Relaxed structures: KTlPb2Br6

In KTlPb2Br6, every Pb atom was replaced by Sr or Ba. Each began in the structure of KTlPb2Br6, and the atoms and the lattice relaxed within its symmetry.

KTlPb2Br6 (R3), relaxed in LDA (GPAW):
{"group": "R3", "cell": {"a": 7.862, "c": 19.714}, "sites": [["Br", "9b", 0.023, 0.6235, 0.5488], ["Br", "9b", 0.0255, 0.3952, 0.0497], ["K", "3a", 0, 0, 0.9998], ["Pb", "3a", 0, 0, 0.2877], ["Pb", "3a", 0, 0, 0.7878], ["Tl", "3a", 0, 0, 0.4994]]}

KTlPb2Br6 (R3), relaxed in r2SCAN+rVV10 (our DFT code):
{"group": "R3", "cell": {"a": 8.078, "c": 19.83}, "sites": [["Br", "9b", 0.0208, 0.6165, 0.5473], ["Br", "9b", 0.0242, 0.3969, 0.0489], ["K", "3a", 0, 0, 0.0025], ["Pb", "3a", 0, 0, 0.2879], ["Pb", "3a", 0, 0, 0.7867], ["Tl", "3a", 0, 0, 0.5045]]}

KTlPb2Br6 (R3), relaxed in B3PW91 (VASP):
{"group": "R3", "cell": {"a": 8.131, "c": 20.828}, "sites": [["Br", "9b", 0.0692, 0.3523, 0.2847], ["Br", "9b", 0.0732, 0.7227, 0.7853], ["K", "3a", 0, 0, 0.9993], ["Pb", "3a", 0, 0, 0.2093], ["Pb", "3a", 0, 0, 0.7099], ["Tl", "3a", 0, 0, 0.5012]]}

KTlPb2Br6 (R3), relaxed in rev-vdW-DF2 (CP2K):
{"group": "R3", "cell": {"a": 8.214, "c": 19.985}, "sites": [["Br", "9b", 0.0604, 0.3621, 0.284], ["Br", "9b", 0.069, 0.7094, 0.7852], ["K", "3a", 0, 0, 0.9974], ["Pb", "3a", 0, 0, 0.2163], ["Pb", "3a", 0, 0, 0.7147], ["Tl", "3a", 0, 0, 0.494]]}

KTlSr2Br6 (R3), relaxed in PBEsol (our DFT code):
{"group": "R3", "cell": {"a": 7.995, "c": 20.395}, "sites": [["Br", "9b", 0.0631, 0.3554, 0.2835], ["Br", "9b", 0.0655, 0.7117, 0.7843], ["K", "3a", 0, 0, 0.0004], ["Sr", "3a", 0, 0, 0.2118], ["Sr", "3a", 0, 0, 0.7119], ["Tl", "3a", 0, 0, 0.5024]]}

KTlSr2Br6 (R3), relaxed in r2SCAN (our DFT code):
{"group": "R3", "cell": {"a": 8.099, "c": 20.6}, "sites": [["Br", "9b", 0.0186, 0.6171, 0.5486], ["Br", "9b", 0.0201, 0.3951, 0.0493], ["K", "3a", 0, 0, 0.9995], ["Sr", "3a", 0, 0, 0.2888], ["Sr", "3a", 0, 0, 0.788], ["Tl", "3a", 0, 0, 0.5]]}

KTlSr2Br6 (R3), relaxed in LDA (GPAW):
{"group": "R3", "cell": {"a": 7.877, "c": 19.803}, "sites": [["Br", "9b", 0.0238, 0.6273, 0.5494], ["Br", "9b", 0.0256, 0.3914, 0.0504], ["K", "3a", 0, 0, 0.999], ["Sr", "3a", 0, 0, 0.2868], ["Sr", "3a", 0, 0, 0.7861], ["Tl", "3a", 0, 0, 0.4987]]}

KTlSr2Br6 (R3), relaxed in r2SCAN+rVV10 (our DFT code):
{"group": "R3", "cell": {"a": 8.065, "c": 20.161}, "sites": [["Br", "9b", 0.06, 0.3551, 0.284], ["Br", "9b", 0.0673, 0.7142, 0.785], ["K", "3a", 0, 0, 0.9994], ["Sr", "3a", 0, 0, 0.2136], ["Sr", "3a", 0, 0, 0.7122], ["Tl", "3a", 0, 0, 0.4978]]}

KTlSr2Br6 (R3), relaxed in B3PW91 (VASP):
{"group": "R3", "cell": {"a": 8.15, "c": 21.001}, "sites": [["Br", "9b", 0.0655, 0.3521, 0.2841], ["Br", "9b", 0.0694, 0.7185, 0.7846], ["K", "3a", 0, 0, 0.0004], ["Sr", "3a", 0, 0, 0.2107], ["Sr", "3a", 0, 0, 0.7108], ["Tl", "3a", 0, 0, 0.5019]]}

KTlBa2Br6 (R3), relaxed in LDA (GPAW):
{"group": "R3", "cell": {"a": 8.136, "c": 20.182}, "sites": [["Ba", "3a", 0, 0, 0.2206], ["Ba", "3a", 0, 0, 0.7192], ["Br", "9b", 0.0449, 0.3774, 0.2795], ["Br", "9b", 0.0516, 0.6761, 0.7808], ["K", "3a", 0, 0, 0.0049], ["Tl", "3a", 0, 0, 0.5044]]}

KTlBa2Br6 (R3), relaxed in r2SCAN+rVV10 (our DFT code):
{"group": "R3", "cell": {"a": 8.322, "c": 20.685}, "sites": [["Ba", "3a", 0, 0, 0.2828], ["Ba", "3a", 0, 0, 0.7808], ["Br", "9b", 0.0063, 0.2946, 0.3863], ["Br", "9b", 0.0171, 0.7206, 0.885], ["K", "3a", 0, 0, 0.9954], ["Tl", "3a", 0, 0, 0.4972]]}

KTlBa2Br6 (R3), relaxed in B3PW91 (VASP):
{"group": "R3", "cell": {"a": 8.375, "c": 21.89}, "sites": [["Ba", "3a", 0, 0, 0.2131], ["Ba", "3a", 0, 0, 0.7131], ["Br", "9b", 0.0507, 0.3635, 0.2817], ["Br", "9b", 0.0549, 0.6921, 0.7819], ["K", "3a", 0, 0, 0.0059], ["Tl", "3a", 0, 0, 0.507]]}

KTlBa2Br6 (R3), relaxed in rev-vdW-DF2 (CP2K):
{"group": "R3", "cell": {"a": 8.408, "c": 20.991}, "sites": [["Ba", "3a", 0, 0, 0.2815], ["Ba", "3a", 0, 0, 0.7797], ["Br", "9b", 0.0046, 0.2929, 0.3862], ["Br", "9b", 0.0145, 0.721, 0.8856], ["K", "3a", 0, 0, 0.9958], ["Tl", "3a", 0, 0, 0.4977]]}

KTlBa2Br6 (R3), held on the lattice of KTlPb2Br6, relaxed in HSE06 (our DFT code):
{"group": "R3", "cell": {"a": 8.106, "c": 20.684}, "sites": [["Ba", "3a", 0, 0, 0.2198], ["Ba", "3a", 0, 0, 0.7166], ["Br", "9b", 0.0408, 0.3725, 0.2801], ["Br", "9b", 0.0535, 0.683, 0.7816], ["K", "3a", 0, 0, 0.0059], ["Tl", "3a", 0, 0, 0.5023]]}

KTlBa2Br6 (R3), held on the lattice of KTlPb2Br6, relaxed in PBEsol (our DFT code):
{"group": "R3", "cell": {"a": 7.98, "c": 20.298}, "sites": [["Ba", "3a", 0, 0, 0.2226], ["Ba", "3a", 0, 0, 0.7182], ["Br", "9b", 0.0044, 0.2911, 0.6118], ["Br", "9b", 0.0548, 0.6803, 0.782], ["K", "3a", 0, 0, 0.0059], ["Tl", "3a", 0, 0, 0.5017]]}

KTlBa2Br6 (R3), held on the lattice of KTlPb2Br6, relaxed in r2SCAN (our DFT code):
{"group": "R3", "cell": {"a": 8.092, "c": 20.403}, "sites": [["Ba", "3a", 0, 0, 0.2235], ["Ba", "3a", 0, 0, 0.7176], ["Br", "9b", 0.007, 0.2947, 0.6116], ["Br", "9b", 0.0554, 0.6826, 0.7824], ["K", "3a", 0, 0, 0.0068], ["Tl", "3a", 0, 0, 0.5]]}

KTlBa2Br6 (R3), held on the lattice of KTlPb2Br6, relaxed in LDA (GPAW):
{"group": "R3", "cell": {"a": 7.862, "c": 19.714}, "sites": [["Ba", "3a", 0, 0, 0.2809], ["Ba", "3a", 0, 0, 0.7699], ["Br", "9b", 0.0151, 0.7267, 0.8826], ["Br", "9b", 0.0586, 0.3699, 0.0588], ["K", "3a", 0, 0, 0.992], ["Tl", "3a", 0, 0, 0.5031]]}

KTlBa2Br6 (R3), held on the lattice of KTlPb2Br6, relaxed in r2SCAN+rVV10 (our DFT code):
{"group": "R3", "cell": {"a": 8.08, "c": 19.823}, "sites": [["Ba", "3a", 0, 0, 0.2802], ["Ba", "3a", 0, 0, 0.7706], ["Br", "9b", 0.0182, 0.7273, 0.8827], ["Br", "9b", 0.0535, 0.3727, 0.0573], ["K", "3a", 0, 0, 0.9943], ["Tl", "3a", 0, 0, 0.5053]]}

KTlBa2Br6 (R3), held on the lattice of KTlPb2Br6, relaxed in B3PW91 (VASP):
{"group": "R3", "cell": {"a": 8.131, "c": 20.826}, "sites": [["Ba", "3a", 0, 0, 0.2187], ["Ba", "3a", 0, 0, 0.7162], ["Br", "9b", 0.042, 0.3709, 0.2805], ["Br", "9b", 0.0525, 0.6828, 0.7815], ["K", "3a", 0, 0, 0.0057], ["Tl", "3a", 0, 0, 0.5032]]}
